Cubic Eu4PtGa12 from first principles

The starting structure is that of Tb4PtGa12 (Im-3m), with Tb replaced by Eu.

VASP relaxed the atoms and the lattice in PBE+U, with PBE PAW potentials (Ga_d, Eu, Pt), a 520 eV cutoff, Gaussian smearing of 0.1 eV, U = 6 eV on Eu f and 4×4×4 k-points along the computed cell's own vectors. The spins are collinear and spin–orbit coupling is left out, so no moment has an orbital part. An atom's moment is the part within a sphere round it, so the atoms' moments needn't add up to the cell's. In a test, a search of spin orders like the one below ended with antiparallel spins for three in four known antiferromagnets, and with parallel ones for seven in eight ferromagnets.

Computing times, on virtual CPUs of a shared Intel Xeon server
Method | k-points | Work | Runs | Total CPU time
PBE+U (VASP) | 4×4×4 | 1 cell of 17 atoms, relaxed | 6 | 15 h
A total includes any relaxation, mostly from another method's geometry, and further runs for band edges, spin states, other properties or references, whose cells and meshes can differ.

The PBE+U formation energy is against the pure elements, each relaxed by the same method, and has no fitted corrections. In a test on known compounds, such values lay typically 0.05 eV per atom from measured enthalpies, and over 0.18 in one case of ten. It doesn't show whether the crystal is stable against other compounds.

The crystal is cubic (Im-3m). Its 17-atom cell in POSCAR format:
Eu4PtGa12
1.0
-4.4527 4.4527 4.4527
4.4527 -4.4527 4.4527
4.4527 4.4527 -4.4527
Ga Eu Pt
12 4 1
Direct
0.2938 0 0.2938
0 0.7062 0.7062
0.25 0.75 0.5
0.75 0.5 0.25
0.5 0.25 0.75
0.75 0.25 0.5
0.7062 0.7062 0
0.7062 0 0.7062
0.25 0.5 0.75
0.5 0.75 0.25
0.2938 0.2938 0
0 0.2938 0.2938
0.5 0 0
0 0 0.5
0.5 0.5 0.5
0 0.5 0
0 0 0

Spin moments in μB, in the same order of atoms:
PBE+U: 0.00 0.00 0.00 0.00 0.00 0.00 0.00 0.00 0.00 0.00 0.00 0.00 6.69 6.69 −6.69 −6.69 0.00

Property | Method and value
Net spin moment of the 17-atom cell | PBE+U gives 0.00 μB
Formation energy | PBE+U gives −0.451 eV/atom
Volume | PBE+U gives 20.77 Å³ per atom

In PBE+U the state given has antiparallel spins that cancel, and no gap or one of under 0.1 eV. Its spins started with sizes of 7 μB on Eu. The crystal was first relaxed from a start with parallel spins, and two other patterns of signs were then tried at that geometry. The lower lay 12 meV per atom of Eu below the first state, so it was relaxed in its turn and is the one given. The first had parallel spins, with a net moment of 28.31 μB for this cell. An order that wasn't tried may lie lower. The relaxation kept the symmetry of the atoms and their starting spins. Any distortions of under 0.02 Å were then averaged out.